Relaxed structures: ThRh2

Films of ThRh2 with (10-10) faces were cut to different thicknesses. Each has the bulk's composition, and bare surfaces. The in-plane lattice was held at the bulk's, and all atoms relaxed.

The (10-10) surface of ThRh2 (P63/mmc), 4.0 Å film, relaxed in r2SCAN:
6
Lattice="4.7039 0 0 0 5.9268 0 0 0 15.6956" pbc="T T F"
Th 0 1.482 6.632
Rh 0 4.445 6.625
Rh 2.352 0 7.848
Rh 2.352 2.963 7.848
Rh 0 1.482 9.07
Th 0 4.445 9.064

The (10-10) surface of ThRh2 (P63/mmc), 4.0 Å film, relaxed in PBEsol:
6
Lattice="4.669 0 0 0 5.8494 0 0 0 15.6956" pbc="T T F"
Th 0 1.462 6.621
Rh 0 4.387 6.632
Rh 2.334 0 7.848
Rh 2.334 2.925 7.848
Rh 0 1.462 9.064
Th 0 4.387 9.075

The (10-10) surface of ThRh2 (P63/mmc), 8.1 Å film, relaxed in r2SCAN:
12
Lattice="4.7039 0 0 0 5.9268 0 0 0 19.7391" pbc="T T F"
Th 0 1.482 6.506
Rh 0 4.445 6.68
Rh 2.352 0.029 7.814
Rh 2.352 2.934 7.814
Rh 0 1.482 9.043
Th 0 4.445 9.181
Th 2.352 1.482 10.558
Rh 2.352 4.445 10.696
Rh 0 2.992 11.925
Rh 0 5.898 11.925
Rh 2.352 1.482 13.059
Th 2.352 4.445 13.233

The (10-10) surface of ThRh2 (P63/mmc), 8.1 Å film, relaxed in PBEsol:
12
Lattice="4.669 0 0 0 5.8494 0 0 0 19.7391" pbc="T T F"
Th 0 1.462 6.525
Rh 0 4.387 6.694
Rh 2.334 0.024 7.847
Rh 2.334 2.901 7.847
Rh 0 1.462 9.066
Th 0 4.387 9.194
Th 2.334 1.462 10.545
Rh 2.334 4.387 10.674
Rh 0 2.949 11.893
Rh 0 5.825 11.893
Rh 2.334 1.462 13.045
Th 2.334 4.387 13.214

The (10-10) surface of ThRh2 (P63/mmc), 12.1 Å film, relaxed in r2SCAN:
18
Lattice="4.7039 0 0 0 5.9268 0 0 0 23.7825" pbc="T T F"
Th 0 1.482 6.492
Rh 0 4.445 6.66
Rh 2.352 0.039 7.803
Rh 2.352 2.924 7.803
Rh 0 1.482 9.07
Th 0 4.445 9.157
Th 2.352 1.482 10.47
Rh 2.352 4.445 10.696
Rh 0 0 11.891
Rh 0 2.963 11.891
Rh 2.352 1.482 13.086
Th 2.352 4.445 13.313
Th 0 1.482 14.626
Rh 0 4.445 14.712
Rh 2.352 3.003 15.979
Rh 2.352 5.888 15.979
Rh 0 1.482 17.123
Th 0 4.445 17.29

The (10-10) surface of ThRh2 (P63/mmc), 12.1 Å film, relaxed in PBEsol:
18
Lattice="4.669 0 0 0 5.8494 0 0 0 23.7825" pbc="T T F"
Th 0 1.462 6.533
Rh 0 4.387 6.688
Rh 2.334 0.033 7.858
Rh 2.334 2.891 7.858
Rh 0 1.462 9.11
Th 0 4.387 9.184
Th 2.334 1.462 10.487
Rh 2.334 4.387 10.682
Rh 0 0 11.891
Rh 0 2.925 11.891
Rh 2.334 1.462 13.1
Th 2.334 4.387 13.295
Th 0 1.462 14.599
Rh 0 4.387 14.673
Rh 2.334 2.958 15.924
Rh 2.334 5.816 15.924
Rh 0 1.462 17.095
Th 0 4.387 17.25

The (10-10) surface of ThRh2 (P63/mmc), 16.2 Å film, relaxed in r2SCAN:
24
Lattice="4.7039 0 0 0 5.9268 0 0 0 27.826" pbc="T T F"
Th 0 1.482 6.504
Rh 0 4.445 6.638
Rh 2.352 0.04 7.812
Rh 2.352 2.923 7.812
Rh 0 1.482 9.092
Th 0 4.445 9.131
Th 2.352 1.482 10.487
Rh 2.352 4.445 10.624
Rh 0 2.966 11.886
Rh 0 5.924 11.886
Rh 2.352 1.482 13.167
Th 2.352 4.445 13.266
Th 0 1.482 14.56
Rh 0 4.445 14.659
Rh 2.352 0.003 15.94
Rh 2.352 2.961 15.94
Rh 0 1.482 17.202
Th 0 4.445 17.339
Th 2.352 1.482 18.695
Rh 2.352 4.445 18.734
Rh 0 3.004 20.014
Rh 0 5.886 20.014
Rh 2.352 1.482 21.188
Th 2.352 4.445 21.322

The (10-10) surface of ThRh2 (P63/mmc), 16.2 Å film, relaxed in PBEsol:
24
Lattice="4.669 0 0 0 5.8494 0 0 0 27.826" pbc="T T F"
Th 0 1.462 6.553
Rh 0 4.387 6.681
Rh 2.334 0.034 7.874
Rh 2.334 2.89 7.874
Rh 0 1.462 9.139
Th 0 4.387 9.174
Th 2.334 1.462 10.516
Rh 2.334 4.387 10.631
Rh 0 2.928 11.905
Rh 0 5.846 11.905
Rh 2.334 1.462 13.184
Th 2.334 4.387 13.268
Th 0 1.462 14.558
Rh 0 4.387 14.642
Rh 2.334 0.003 15.921
Rh 2.334 2.922 15.921
Rh 0 1.462 17.195
Th 0 4.387 17.31
Th 2.334 1.462 18.652
Rh 2.334 4.387 18.687
Rh 0 2.959 19.952
Rh 0 5.815 19.952
Rh 2.334 1.462 21.145
Th 2.334 4.387 21.273
